Relaxed structures: SrLaCu2As2

In SrLaCu2As2, one Sr atom in 4 was replaced by Sc, Ba or Ta. All runs used one cell of 24 atoms, in which the atoms and the lattice relaxed.

SrLaCu2As2 (P-3m1), relaxed in HSE06:
{"group": "P-3m1", "cell": {"a": 4.222, "c": 8.569}, "sites": [["As", "2d", "1/3", "2/3", 0.7458], ["Cu", "2d", "1/3", "2/3", 0.2667], ["La", "1b", 0, 0, 0.5], ["Sr", "1a", 0, 0, 0]]}

SrLaCu2As2 (P-3m1), relaxed in HISS:
{"group": "P-3m1", "cell": {"a": 4.214, "c": 8.562}, "sites": [["As", "2d", "1/3", "2/3", 0.746], ["Cu", "2d", "1/3", "2/3", 0.2656], ["La", "1b", 0, 0, 0.5], ["Sr", "1a", 0, 0, 0]]}

Sc substituting for Sr in SrLaCu2As2 (P-3m1), 1 in 4, relaxed in r2SCAN:
{"group": "P-3m1", "cell": {"a": 8.319, "c": 8.478}, "sites": [["As", "2d", "1/3", "2/3", 0.7476], ["As", "6i", 0.1632, 0.3264, 0.2395], ["Cu", "2d", "1/3", "2/3", 0.2656], ["Cu", "6i", 0.1651, 0.3302, 0.7409], ["La", "1b", 0, 0, 0.5], ["La", "3f", 0, 0.5, 0.5], ["Sc", "1a", 0, 0, 0], ["Sr", "3e", 0, 0.5, 0]]}

Sc substituting for Sr in SrLaCu2As2 (P-3m1), 1 in 4, relaxed in PBEsol:
{"group": "P-3m1", "cell": {"a": 8.258, "c": 8.327}, "sites": [["As", "2d", "1/3", "2/3", 0.7461], ["As", "6i", 0.1635, 0.3269, 0.241], ["Cu", "2d", "1/3", "2/3", 0.2649], ["Cu", "6i", 0.1654, 0.3308, 0.7414], ["La", "1b", 0, 0, 0.5], ["La", "3f", 0, 0.5, 0.5], ["Sc", "1a", 0, 0, 0], ["Sr", "3e", 0, 0.5, 0]]}

Sc substituting for Sr in SrLaCu2As2 (P-3m1), 1 in 4, relaxed in HSE06:
{"group": "P-3m1", "cell": {"a": 8.373, "c": 8.408}, "sites": [["As", "2d", "1/3", "2/3", 0.7454], ["As", "6i", 0.1629, 0.3259, 0.241], ["Cu", "2d", "1/3", "2/3", 0.2632], ["Cu", "6i", 0.1654, 0.3308, 0.7423], ["La", "1b", 0, 0, 0.5], ["La", "3f", 0, 0.5, 0.5], ["Sc", "1a", 0, 0, 0], ["Sr", "3e", 0, 0.5, 0]]}

Sc substituting for Sr in SrLaCu2As2 (P-3m1), 1 in 4, relaxed in HISS:
{"group": "P-3m1", "cell": {"a": 8.357, "c": 8.403}, "sites": [["As", "2d", "1/3", "2/3", 0.746], ["As", "6i", 0.1629, 0.3257, 0.2407], ["Cu", "2d", "1/3", "2/3", 0.2617], ["Cu", "6i", 0.1655, 0.3309, 0.7433], ["La", "1b", 0, 0, 0.5], ["La", "3f", 0, 0.5, 0.5], ["Sc", "1a", 0, 0, 0], ["Sr", "3e", 0, 0.5, 0]]}

Ba substituting for Sr in SrLaCu2As2 (P-3m1), 1 in 4, relaxed in r2SCAN:
{"group": "P-3m1", "cell": {"a": 8.404, "c": 8.736}, "sites": [["As", "2d", "1/3", "2/3", 0.7487], ["As", "6i", 0.1678, 0.3357, 0.2565], ["Ba", "1a", 0, 0, 0], ["Cu", "2d", "1/3", "2/3", 0.2688], ["Cu", "6i", 0.1673, 0.3346, 0.7284], ["La", "1b", 0, 0, 0.5], ["La", "3f", 0, 0.5, 0.5], ["Sr", "3e", 0, 0.5, 0]]}

Ba substituting for Sr in SrLaCu2As2 (P-3m1), 1 in 4, relaxed in PBEsol:
{"group": "P-3m1", "cell": {"a": 8.333, "c": 8.597}, "sites": [["As", "2d", "1/3", "2/3", 0.7468], ["As", "6i", 0.1677, 0.3353, 0.2576], ["Ba", "1a", 0, 0, 0], ["Cu", "2d", "1/3", "2/3", 0.2695], ["Cu", "6i", 0.1672, 0.3343, 0.7285], ["La", "1b", 0, 0, 0.5], ["La", "3f", 0, 0.5, 0.5], ["Sr", "3e", 0, 0.5, 0]]}

Ba substituting for Sr in SrLaCu2As2 (P-3m1), 1 in 4, relaxed in HSE06:
{"group": "P-3m1", "cell": {"a": 8.463, "c": 8.668}, "sites": [["As", "2d", "1/3", "2/3", 0.7458], ["As", "6i", 0.1677, 0.3353, 0.2584], ["Ba", "1a", 0, 0, 0], ["Cu", "2d", "1/3", "2/3", 0.2678], ["Cu", "6i", 0.1673, 0.3345, 0.7294], ["La", "1b", 0, 0, 0.5], ["La", "3f", 0, 0.5, 0.5], ["Sr", "3e", 0, 0.5, 0]]}

Ba substituting for Sr in SrLaCu2As2 (P-3m1), 1 in 4, relaxed in HISS:
{"group": "P-3m1", "cell": {"a": 8.449, "c": 8.662}, "sites": [["As", "2d", "1/3", "2/3", 0.746], ["As", "6i", 0.1677, 0.3354, 0.2582], ["Ba", "1a", 0, 0, 0], ["Cu", "2d", "1/3", "2/3", 0.267], ["Cu", "6i", 0.1673, 0.3345, 0.7304], ["La", "1b", 0, 0, 0.5], ["La", "3f", 0, 0.5, 0.5], ["Sr", "3e", 0, 0.5, 0]]}

Ta substituting for Sr in SrLaCu2As2 (P-3m1), 1 in 4, relaxed in r2SCAN:
{"group": "P-3m1", "cell": {"a": 8.29, "c": 8.356}, "sites": [["As", "2d", "1/3", "2/3", 0.7459], ["As", "6i", 0.1617, 0.3235, 0.2392], ["Cu", "2d", "1/3", "2/3", 0.2615], ["Cu", "6i", 0.1635, 0.3271, 0.7563], ["La", "1b", 0, 0, 0.5], ["La", "3f", 0, 0.5, 0.5], ["Sr", "3e", 0, 0.5, 0], ["Ta", "1a", 0, 0, 0]]}

Ta substituting for Sr in SrLaCu2As2 (P-3m1), 1 in 4, relaxed in PBEsol:
{"group": "P-3m1", "cell": {"a": 8.231, "c": 8.187}, "sites": [["As", "2d", "1/3", "2/3", 0.7445], ["As", "6i", 0.161, 0.3219, 0.2363], ["Cu", "2d", "1/3", "2/3", 0.259], ["Cu", "6i", 0.1648, 0.3296, 0.7531], ["La", "1b", 0, 0, 0.5], ["La", "3f", 0, 0.5, 0.5], ["Sr", "3e", 0, 0.5, 0], ["Ta", "1a", 0, 0, 0]]}

Ta substituting for Sr in SrLaCu2As2 (P-3m1), 1 in 4, relaxed in HSE06:
{"group": "P-3m1", "cell": {"a": 8.347, "c": 8.266}, "sites": [["As", "2d", "1/3", "2/3", 0.7434], ["As", "6i", 0.1615, 0.3231, 0.242], ["Cu", "2d", "1/3", "2/3", 0.2586], ["Cu", "6i", 0.1635, 0.327, 0.7602], ["La", "1b", 0, 0, 0.5], ["La", "3f", 0, 0.5, 0.5], ["Sr", "3e", 0, 0.5, 0], ["Ta", "1a", 0, 0, 0]]}

Ta substituting for Sr in SrLaCu2As2 (P-3m1), 1 in 4, relaxed in HISS:
{"group": "P-3m1", "cell": {"a": 8.334, "c": 8.268}, "sites": [["As", "2d", "1/3", "2/3", 0.7451], ["As", "6i", 0.1623, 0.3246, 0.2439], ["Cu", "2d", "1/3", "2/3", 0.2588], ["Cu", "6i", 0.1628, 0.3255, 0.7631], ["La", "1b", 0, 0, 0.5], ["La", "3f", 0, 0.5, 0.5], ["Sr", "3e", 0, 0.5, 0], ["Ta", "1a", 0, 0, 0]]}
